Relaxed structures: Hf2Ta3Nb2C7

The amount of N in Hf2Ta3Nb2C7 was varied, by putting it in place of one C atom (site 6 of 7) in cells of 70, 28 and 14 atoms. In each cell the atoms and the lattice relaxed.

Hf2Ta3Nb2C7 (I4mm), relaxed in TM (VASP):
{"group": "I4mm", "cell": {"a": 3.181, "c": 31.47}, "sites": [["C", "2a", 0, 0, 0.0708], ["C", "2a", 0, 0, 0.215], ["C", "2a", 0, 0, 0.356], ["C", "2a", 0, 0, 0.5012], ["C", "2a", 0, 0, 0.6418], ["C", "2a", 0, 0, 0.7863], ["C", "2a", 0, 0, 0.9296], ["Hf", "2a", 0, 0, 0.4283], ["Hf", "2a", 0, 0, 0.7136], ["Nb", "2a", 0, 0, 0.142], ["Nb", "2a", 0, 0, 0.8575], ["Ta", "2a", 0, 0, 0.2859], ["Ta", "2a", 0, 0, 0.5722], ["Ta", "2a", 0, 0, 0.9999]]}

Hf2Ta3Nb2C7 (I4mm), relaxed in HSEsol (our DFT code):
{"group": "I4mm", "cell": {"a": 3.165, "c": 31.324}, "sites": [["C", "2a", 0, 0, 0.0707], ["C", "2a", 0, 0, 0.215], ["C", "2a", 0, 0, 0.3559], ["C", "2a", 0, 0, 0.5013], ["C", "2a", 0, 0, 0.6417], ["C", "2a", 0, 0, 0.7864], ["C", "2a", 0, 0, 0.9297], ["Hf", "2a", 0, 0, 0.4282], ["Hf", "2a", 0, 0, 0.7134], ["Nb", "2a", 0, 0, 0.1418], ["Nb", "2a", 0, 0, 0.8575], ["Ta", "2a", 0, 0, 0], ["Ta", "2a", 0, 0, 0.286], ["Ta", "2a", 0, 0, 0.5723]]}

N substituting for C (site 6 of 7) in Hf2Ta3Nb2C7 (I4mm), 2.86% N, relaxed in r2SCAN (our DFT code):
{"group": "I4", "cell": {"a": 7.133, "c": 31.613}, "sites": [["C", "2a", 0, 0, 0.044], ["C", "2a", 0, 0, 0.1851], ["C", "2a", 0, 0, 0.3292], ["C", "2a", 0, 0, 0.6136], ["C", "2a", 0, 0, 0.7582], ["C", "2a", 0, 0, 0.899], ["C", "8c", 0.0994, 0.2991, 0.5439], ["C", "8c", 0.0996, 0.2989, 0.399], ["C", "8c", 0.1, 0.2999, 0.2582], ["C", "8c", 0.1, 0.3001, 0.6852], ["C", "8c", 0.1001, 0.3012, 0.97], ["C", "8c", 0.1002, 0.3002, 0.1139], ["C", "8c", 0.1005, 0.3006, 0.8293], ["Hf", "2a", 0, 0, 0.6859], ["Hf", "2a", 0, 0, 0.9718], ["Hf", "8c", 0.0998, 0.2998, 0.1865], ["Hf", "8c", 0.1002, 0.299, 0.4718], ["N", "2a", 0, 0, 0.4695], ["Nb", "2a", 0, 0, 0.2592], ["Nb", "2a", 0, 0, 0.5452], ["Nb", "8c", 0.0994, 0.2995, 0.7582], ["Nb", "8c", 0.0997, 0.3, 0.0427], ["Ta", "2a", 0, 0, 0.1137], ["Ta", "2a", 0, 0, 0.3966], ["Ta", "2a", 0, 0, 0.8279], ["Ta", "8c", 0.1003, 0.3, 0.8999], ["Ta", "8c", 0.1023, 0.302, 0.6138], ["Ta", "8c", 0.1036, 0.3034, 0.3278]]}

N substituting for C (site 6 of 7) in Hf2Ta3Nb2C7 (I4mm), 2.86% N, relaxed in PBEsol (our DFT code):
{"group": "I4", "cell": {"a": 7.089, "c": 31.405}, "sites": [["C", "2a", 0, 0, 0.099], ["C", "2a", 0, 0, 0.2439], ["C", "2a", 0, 0, 0.3852], ["C", "2a", 0, 0, 0.5291], ["C", "2a", 0, 0, 0.8136], ["C", "2a", 0, 0, 0.9581], ["C", "8c", 0.0996, 0.2993, 0.7439], ["C", "8c", 0.0997, 0.2992, 0.599], ["C", "8c", 0.1, 0.3, 0.8853], ["C", "8c", 0.1, 0.3001, 0.4581], ["C", "8c", 0.1001, 0.301, 0.1704], ["C", "8c", 0.1001, 0.3002, 0.3138], ["C", "8c", 0.1002, 0.3003, 0.0291], ["Hf", "2a", 0, 0, 0.1717], ["Hf", "2a", 0, 0, 0.886], ["Hf", "8c", 0.0998, 0.2998, 0.3864], ["Hf", "8c", 0.1001, 0.299, 0.6717], ["N", "2a", 0, 0, 0.6698], ["Nb", "2a", 0, 0, 0.4587], ["Nb", "2a", 0, 0, 0.7446], ["Nb", "8c", 0.0998, 0.3, 0.2426], ["Nb", "8c", 0.0998, 0.2997, 0.9579], ["Ta", "2a", 0, 0, 0.028], ["Ta", "2a", 0, 0, 0.3139], ["Ta", "2a", 0, 0, 0.5975], ["Ta", "8c", 0.1, 0.2999, 0.1], ["Ta", "8c", 0.1014, 0.3013, 0.814], ["Ta", "8c", 0.1017, 0.3017, 0.5279]]}

N substituting for C (site 6 of 7) in Hf2Ta3Nb2C7 (I4mm), 7.14% N, relaxed in r2SCAN (our DFT code):
28
Lattice="3.1895 3.1895 0 3.1835 -3.1835 0 -1.5947 -1.5947 -15.8108" pbc="T T T"
C 1.592 -1.592 -13.592
N 1.595 1.595 -13.608
Hf 0 0 -13.542
Hf 3.186 0.003 -13.54
Nb 1.592 -1.592 -11.298
C 0 0 -11.267
C 3.186 0.003 -11.268
Nb 1.595 1.595 -11.209
Ta 0 0 -9.062
Ta 3.186 0.003 -9.054
C 1.592 -1.592 -9.045
C 1.595 1.595 -9.043
Hf 1.592 -1.592 -6.755
C 0 0 -6.778
C 3.186 0.003 -6.774
Hf 1.595 1.595 -6.774
C 1.592 -1.592 -4.487
Nb 0 0 -4.454
Nb 3.186 0.003 -4.483
C 1.595 1.595 -4.483
Ta 1.592 -1.592 -2.276
Ta 1.595 1.595 -2.27
C 0 0 -2.25
C 3.186 0.003 -2.246
Ta 0 0 -0.112
C 1.592 -1.592 -0.024
Ta 3.186 0.003 -0.012
C 1.595 1.595 -0.024

N substituting for C (site 6 of 7) in Hf2Ta3Nb2C7 (I4mm), 7.14% N, relaxed in PBEsol (our DFT code):
28
Lattice="3.17 3.17 0 3.1656 -3.1656 0 -1.585 -1.585 -15.7007" pbc="T T T"
C 1.583 -1.583 -13.488
Hf 0 0 -13.45
N 1.585 1.585 -13.503
Hf 3.168 0.002 -13.448
Nb 1.583 -1.583 -11.221
C 0 0 -11.188
C 3.168 0.002 -11.189
Nb 1.585 1.585 -11.15
C 1.583 -1.583 -8.984
Ta 0 0 -8.992
Ta 3.168 0.002 -8.985
C 1.585 1.585 -8.984
Hf 1.583 -1.583 -6.71
C 0 0 -6.729
C 3.168 0.002 -6.728
Hf 1.585 1.585 -6.725
C 1.583 -1.583 -4.457
Nb 3.168 0.002 -4.46
C 1.585 1.585 -4.455
Nb 0 0 -4.437
Ta 1.583 -1.583 -2.257
Ta 1.585 1.585 -2.252
C 0 0 -2.235
C 3.168 0.002 -2.234
Ta 0 0 -0.09
C 1.583 -1.583 -0.025
Ta 3.168 0.002 -0.008
C 1.585 1.585 -0.023

N substituting for C (site 6 of 7) in Hf2Ta3Nb2C7 (I4mm), 14.3% N, relaxed in r2SCAN (our DFT code):
14
Lattice="0 -3.1804 0 -3.1804 0 0 1.5902 -1.5902 -15.8132" pbc="T T T"
N -1.59 -1.59 -13.603
Hf 0 -3.18 -13.541
C 0 -3.18 -11.28
Nb -1.59 -1.59 -11.221
Ta 0 -3.18 -9.064
C -1.59 -1.59 -9.04
C 0 -3.18 -6.765
Hf -1.59 -1.59 -6.773
Nb 0 -3.18 -4.464
C -1.59 -1.59 -4.489
C 0 -3.18 -2.257
Ta -1.59 -1.59 -2.267
Ta 0 -3.18 -0.106
C -1.59 -1.59 -0.008

N substituting for C (site 6 of 7) in Hf2Ta3Nb2C7 (I4mm), 14.3% N, relaxed in PBEsol (our DFT code):
14
Lattice="0 -3.1625 0 -3.1625 0 0 1.5812 -1.5812 -15.6972" pbc="T T T"
N -1.581 -1.581 -13.495
Hf 0 -3.162 -13.445
C 0 -3.162 -11.194
Nb -1.581 -1.581 -11.158
Ta 0 -3.162 -8.992
C -1.581 -1.581 -8.979
C 0 -3.162 -6.717
Hf -1.581 -1.581 -6.724
C -1.581 -1.581 -4.457
Nb 0 -3.162 -4.443
C 0 -3.162 -2.24
Ta -1.581 -1.581 -2.247
Ta 0 -3.162 -0.08
C -1.581 -1.581 -0.012

N substituting for C (site 6 of 7) in Hf2Ta3Nb2C7 (I4mm), 14.3% N, relaxed in TM (VASP):
14
Lattice="0 -3.1698 0 -3.1698 0 0 1.5849 -1.5849 -15.7446" pbc="T T T"
Hf 0 -3.17 -13.484
N -1.585 -1.585 -13.535
C 0 -3.17 -11.231
Nb -1.585 -1.585 -11.181
Ta 0 -3.17 -9.019
C -1.585 -1.585 -9.001
C 0 -3.17 -6.735
Hf -1.585 -1.585 -6.745
Nb 0 -3.17 -4.456
C -1.585 -1.585 -4.474
C 0 -3.17 -2.25
Ta -1.585 -1.585 -2.255
Ta 0 -3.17 -0.092
C -1.585 -1.585 -0.007

N substituting for C (site 6 of 7) in Hf2Ta3Nb2C7 (I4mm), 14.3% N, relaxed in HSE06 (our DFT code):
14
Lattice="0 -3.1702 0 -3.1702 0 0 1.5851 -1.5851 -15.7625" pbc="T T T"
N -1.585 -1.585 -13.557
Hf 0 -3.17 -13.497
C 0 -3.17 -11.24
Nb -1.585 -1.585 -11.185
Ta 0 -3.17 -9.037
C -1.585 -1.585 -9.014
Hf -1.585 -1.585 -6.75
C 0 -3.17 -6.739
C -1.585 -1.585 -4.475
Nb 0 -3.17 -4.446
C 0 -3.17 -2.255
Ta -1.585 -1.585 -2.262
Ta 0 -3.17 -0.108
C -1.585 -1.585 -0.01

N substituting for C (site 6 of 7) in Hf2Ta3Nb2C7 (I4mm), 14.3% N, relaxed in HSEsol (our DFT code):
14
Lattice="0 -3.1538 0 -3.1538 0 0 1.5769 -1.5769 -15.6691" pbc="T T T"
N -1.577 -1.577 -13.475
Hf 0 -3.154 -13.418
C 0 -3.154 -11.175
Nb -1.577 -1.577 -11.127
Ta 0 -3.154 -8.983
C -1.577 -1.577 -8.962
C 0 -3.154 -6.699
Hf -1.577 -1.577 -6.712
Nb 0 -3.154 -4.424
C -1.577 -1.577 -4.45
C 0 -3.154 -2.241
Ta -1.577 -1.577 -2.244
Ta 0 -3.154 -0.097
C -1.577 -1.577 -0.009
